Relaxed structures: TiPt4S4Se6

Shear strain was applied to TiPt4S4Se6 between [1-100] and [0001]. The strain is the decrease of the right angle between them, in hundredths of a radian. Indices refer to the conventional cell of the ordered crystal (P3m1). Only the atoms relaxed in the strained cells.

TiPt4S4Se6 (P3m1), relaxed in rev-vdW-DF2 (VASP):
{"group": "P3m1", "cell": {"a": 3.661, "c": 25.974}, "sites": [["Pt", "1a", 0, 0, 0.2052], ["Pt", "1a", 0, 0, 0.41], ["Pt", "1a", 0, 0, 0.6009], ["Pt", "1a", 0, 0, 0.7926], ["S", "1b", "1/3", "2/3", 0.4565], ["S", "1b", "1/3", "2/3", 0.8384], ["S", "1c", "2/3", "1/3", 0.7473], ["S", "1c", "2/3", "1/3", 0.9409], ["Se", "1b", "1/3", "2/3", 0.0488], ["Se", "1b", "1/3", "2/3", 0.2574], ["Se", "1b", "1/3", "2/3", 0.6531], ["Se", "1c", "2/3", "1/3", 0.1527], ["Se", "1c", "2/3", "1/3", 0.3583], ["Se", "1c", "2/3", "1/3", 0.5487], ["Ti", "1a", 0, 0, 0.9894]]}

TiPt4S4Se6 (P3m1), +2.25% shear strain between [1-100] and [0001], relaxed in r2SCAN+D3(BJ) (VASP):
{"group": "Cm", "cell": {"a": 6.28, "b": 3.626, "c": 26.934, "beta": 91.29}, "sites": [["Pt", "2a", 0.0016, 0, 0.6014], ["Pt", "2a", 0.005, 0, 0.7943], ["Pt", "2a", 0.4956, 0.5, 0.4103], ["Pt", "2a", 0.4973, 0.5, 0.2038], ["S", "2a", 0.1663, 0.5, 0.455], ["S", "2a", 0.1756, 0.5, 0.8384], ["S", "2a", 0.3295, 0, 0.9415], ["S", "2a", 0.3344, 0, 0.7505], ["Se", "2a", 0.1685, 0.5, 0.254], ["Se", "2a", 0.1717, 0.5, 0.0453], ["Se", "2a", 0.1728, 0.5, 0.6516], ["Se", "2a", 0.3245, 0, 0.3606], ["Se", "2a", 0.3261, 0, 0.1534], ["Se", "2a", 0.3304, 0, 0.5514], ["Ti", "2a", 0.0007, 0, 0.9886]]}

TiPt4S4Se6 (P3m1), +2.25% shear strain between [1-100] and [0001], relaxed in rev-vdW-DF2 (VASP):
{"group": "Cm", "cell": {"a": 6.342, "b": 3.661, "c": 25.978, "beta": 91.29}, "sites": [["Pt", "2a", 0.0015, 0, 0.601], ["Pt", "2a", 0.0062, 0, 0.7925], ["Pt", "2a", 0.4967, 0.5, 0.2051], ["Pt", "2a", 0.4969, 0.5, 0.4101], ["S", "2a", 0.1674, 0.5, 0.4565], ["S", "2a", 0.1767, 0.5, 0.8383], ["S", "2a", 0.3279, 0, 0.9409], ["S", "2a", 0.3358, 0, 0.7472], ["Se", "2a", 0.1677, 0.5, 0.2573], ["Se", "2a", 0.1695, 0.5, 0.0487], ["Se", "2a", 0.1725, 0.5, 0.6532], ["Se", "2a", 0.3256, 0, 0.1526], ["Se", "2a", 0.326, 0, 0.3583], ["Se", "2a", 0.3305, 0, 0.5489], ["Ti", "2a", 0.4989, 0.5, 0.9893]]}

TiPt4S4Se6 (P3m1), +4.5% shear strain between [1-100] and [0001], relaxed in r2SCAN+D3(BJ) (VASP):
{"group": "Cm", "cell": {"a": 6.281, "b": 3.626, "c": 26.939, "beta": 92.58}, "sites": [["Pt", "2a", 0.0019, 0, 0.6016], ["Pt", "2a", 0.0138, 0, 0.7938], ["Pt", "2a", 0.4863, 0.5, 0.4109], ["Pt", "2a", 0.4916, 0.5, 0.2039], ["S", "2a", 0.1611, 0.5, 0.4556], ["S", "2a", 0.1884, 0.5, 0.838], ["S", "2a", 0.331, 0, 0.941], ["S", "2a", 0.3393, 0, 0.75], ["Se", "2a", 0.1674, 0.5, 0.2541], ["Se", "2a", 0.1776, 0.5, 0.6518], ["Se", "2a", 0.1822, 0.5, 0.0448], ["Se", "2a", 0.3107, 0, 0.3612], ["Se", "2a", 0.3158, 0, 0.1535], ["Se", "2a", 0.3262, 0, 0.5516], ["Ti", "2a", 0.0066, 0, 0.988]]}

TiPt4S4Se6 (P3m1), +4.5% shear strain between [1-100] and [0001], relaxed in rev-vdW-DF2 (VASP):
{"group": "Cm", "cell": {"a": 6.343, "b": 3.661, "c": 25.983, "beta": 92.58}, "sites": [["Pt", "2a", 0.0075, 0, 0.6006], ["Pt", "2a", 0.0213, 0, 0.7915], ["Pt", "2a", 0.4865, 0.5, 0.2058], ["Pt", "2a", 0.4924, 0.5, 0.4103], ["S", "2a", 0.167, 0.5, 0.4568], ["S", "2a", 0.1955, 0.5, 0.8373], ["S", "2a", 0.3173, 0, 0.9413], ["S", "2a", 0.3468, 0, 0.7462], ["Se", "2a", 0.1621, 0.5, 0.258], ["Se", "2a", 0.1672, 0.5, 0.0491], ["Se", "2a", 0.183, 0.5, 0.6528], ["Se", "2a", 0.311, 0, 0.1533], ["Se", "2a", 0.3171, 0, 0.3586], ["Se", "2a", 0.3321, 0, 0.5485], ["Ti", "2a", 0.4933, 0.5, 0.9897]]}

TiPt4S4Se6 (P3m1), +6.75% shear strain between [1-100] and [0001], relaxed in r2SCAN+D3(BJ) (VASP):
{"group": "Cm", "cell": {"a": 6.284, "b": 3.626, "c": 26.946, "beta": 93.87}, "sites": [["Pt", "2a", 0.0039, 0, 0.4101], ["Pt", "2a", 0.0621, 0, 0.5999], ["Pt", "2a", 0.1216, 0, 0.7908], ["Pt", "2a", 0.44, 0.5, 0.2056], ["S", "2a", 0.1835, 0.5, 0.4549], ["S", "2a", 0.1912, 0, 0.9448], ["S", "2a", 0.3014, 0.5, 0.8351], ["S", "2a", 0.442, 0, 0.747], ["Se", "2a", 0.055, 0.5, 0.0486], ["Se", "2a", 0.1212, 0.5, 0.2558], ["Se", "2a", 0.2435, 0.5, 0.6501], ["Se", "2a", 0.2584, 0, 0.1552], ["Se", "2a", 0.3227, 0, 0.3605], ["Se", "2a", 0.3809, 0, 0.5498], ["Ti", "2a", 0.3725, 0.5, 0.9917]]}

TiPt4S4Se6 (P3m1), +6.75% shear strain between [1-100] and [0001], relaxed in rev-vdW-DF2 (VASP):
{"group": "Cm", "cell": {"a": 6.345, "b": 3.661, "c": 25.992, "beta": 93.87}, "sites": [["Pt", "2a", 0.0032, 0, 0.4094], ["Pt", "2a", 0.0586, 0, 0.5988], ["Pt", "2a", 0.1146, 0, 0.7885], ["Pt", "2a", 0.4434, 0.5, 0.2074], ["S", "2a", 0.1829, 0.5, 0.4559], ["S", "2a", 0.1986, 0, 0.9457], ["S", "2a", 0.2941, 0.5, 0.8345], ["S", "2a", 0.4352, 0, 0.7433], ["Se", "2a", 0.0619, 0.5, 0.0532], ["Se", "2a", 0.1246, 0.5, 0.2596], ["Se", "2a", 0.2399, 0.5, 0.651], ["Se", "2a", 0.262, 0, 0.1549], ["Se", "2a", 0.3221, 0, 0.3578], ["Se", "2a", 0.3774, 0, 0.5466], ["Ti", "2a", 0.3815, 0.5, 0.9935]]}
